Relaxed structures: Ag2HgSnSSe3

In Ag2HgSnSSe3, every Ag atom was replaced by Li, Na or Au. Each began in the structure of Ag2HgSnSSe3, and the atoms and the lattice relaxed within its symmetry.

Ag2HgSnSSe3 (Cm), relaxed in optB88-vdW (SIESTA):
{"group": "Cm", "cell": {"a": 8.516, "b": 8.654, "c": 7.503, "beta": 124.19}, "sites": [["Ag", "4b", 0.0145, 0.2284, 0.9965], ["Hg", "2a", 0.4881, 0, 0.5171], ["S", "2a", 0.3707, 0.5, 0.7468], ["Se", "2a", 0.3682, 0, 0.7845], ["Se", "4b", 0.3905, 0.2568, 0.2615], ["Sn", "2a", 0.4941, 0.5, 0.5137]]}

Li2HgSnSSe3 (Cm), relaxed in r2SCAN (VASP):
{"group": "Cm", "cell": {"a": 8.28, "b": 8.357, "c": 7.161, "beta": 125.16}, "sites": [["Hg", "2a", 0.0078, 0.5, 0.5172], ["Li", "4b", 0.001, 0.2358, 0.0007], ["S", "2a", 0.3937, 0.5, 0.7641], ["Se", "2a", 0.3777, 0, 0.785], ["Se", "4b", 0.3742, 0.2601, 0.2483], ["Sn", "2a", 0.0017, 0, 0.5139]]}

Li2HgSnSSe3 (Cm), relaxed in optB88-vdW (SIESTA):
{"group": "Cm", "cell": {"a": 8.433, "b": 8.517, "c": 7.182, "beta": 125.75}, "sites": [["Hg", "2a", 0.0118, 0.5, 0.5203], ["Li", "4b", 0.5, 0.2625, 0.9999], ["S", "2a", 0.3975, 0.5, 0.7729], ["Se", "2a", 0.3819, 0, 0.7918], ["Se", "4b", 0.3696, 0.2581, 0.2406], ["Sn", "2a", 0.0008, 0, 0.5122]]}

Na2HgSnSSe3 (Cm), relaxed in r2SCAN (VASP):
{"group": "Cm", "cell": {"a": 7.906, "b": 8.32, "c": 7.036, "beta": 109.39}, "sites": [["Hg", "2a", 0.0226, 0.5, 0.4813], ["Na", "4b", 0.4279, 0.2603, 0.0381], ["S", "2a", 0.185, 0, 0.2413], ["Se", "2a", 0.2099, 0.5, 0.2159], ["Se", "4b", 0.0846, 0.2402, 0.7126], ["Sn", "2a", 0.0263, 0, 0.4818]]}

Na2HgSnSSe3 (Cm), relaxed in optB88-vdW (SIESTA):
{"group": "Cm", "cell": {"a": 8.005, "b": 8.428, "c": 7.046, "beta": 109.37}, "sites": [["Hg", "2a", 0.0203, 0.5, 0.4742], ["Na", "4b", 0.4273, 0.2581, 0.0403], ["S", "2a", 0.183, 0, 0.2324], ["Se", "2a", 0.2093, 0.5, 0.2075], ["Se", "4b", 0.0866, 0.2439, 0.7204], ["Sn", "2a", 0.0285, 0, 0.4863]]}

Au2HgSnSSe3 (Cm), relaxed in r2SCAN (VASP):
{"group": "Cm", "cell": {"a": 8.687, "b": 8.302, "c": 7.393, "beta": 125.62}, "sites": [["Au", "4b", 0.4223, 0.3137, 0.9929], ["Hg", "2a", 0.0902, 0, 0.5001], ["S", "2a", 0.3885, 0.5, 0.7285], ["Se", "2a", 0.4499, 0, 0.7974], ["Se", "4b", 0.3655, 0.2458, 0.2707], ["Sn", "2a", 0.0427, 0.5, 0.5249]]}

Au2HgSnSSe3 (Cm), relaxed in optB88-vdW (SIESTA):
{"group": "Cm", "cell": {"a": 8.785, "b": 8.476, "c": 7.388, "beta": 126.26}, "sites": [["Au", "4b", 0.4328, 0.306, 0.9912], ["Hg", "2a", 0.0825, 0, 0.5006], ["S", "2a", 0.3933, 0.5, 0.7238], ["Se", "2a", 0.4529, 0, 0.8131], ["Se", "4b", 0.355, 0.246, 0.2656], ["Sn", "2a", 0.0427, 0.5, 0.527]]}

Au2HgSnSSe3 (Cm), held on the lattice of Ag2HgSnSSe3, relaxed in PBEsol (GPAW) (doubtful):
{"group": "Cm", "cell": {"a": 8.341, "b": 8.456, "c": 7.293, "beta": 124.61}, "sites": [["Au", "4b", 0.0298, 0.2273, 0.9884], ["Hg", "2a", 0.4628, 0, 0.5063], ["S", "2a", 0.3628, 0.5, 0.757], ["Se", "2a", 0.3696, 0, 0.7978], ["Se", "4b", 0.3933, 0.2577, 0.2587], ["Sn", "2a", 0.4898, 0.5, 0.5229]]}

Au2HgSnSSe3 (Cm), held on the lattice of Ag2HgSnSSe3, relaxed in r2SCAN (VASP):
{"group": "Cm", "cell": {"a": 8.384, "b": 8.493, "c": 7.402, "beta": 124.28}, "sites": [["Au", "4b", 0.0692, 0.1825, 0.9971], ["Hg", "2a", 0.4184, 0, 0.4968], ["S", "2a", 0.3414, 0.5, 0.7375], ["Se", "2a", 0.3453, 0, 0.7907], ["Se", "4b", 0.4044, 0.2567, 0.2699], ["Sn", "2a", 0.4788, 0.5, 0.5191]]}

Au2HgSnSSe3 (Cm), held on the lattice of Ag2HgSnSSe3, relaxed in optB88-vdW (SIESTA):
{"group": "Cm", "cell": {"a": 8.518, "b": 8.658, "c": 7.504, "beta": 124.22}, "sites": [["Au", "4b", 0.055, 0.1942, 0.9914], ["Hg", "2a", 0.4311, 0, 0.5024], ["S", "2a", 0.3394, 0.5, 0.737], ["Se", "2a", 0.356, 0, 0.8024], ["Se", "4b", 0.4063, 0.255, 0.2667], ["Sn", "2a", 0.4822, 0.5, 0.52]]}
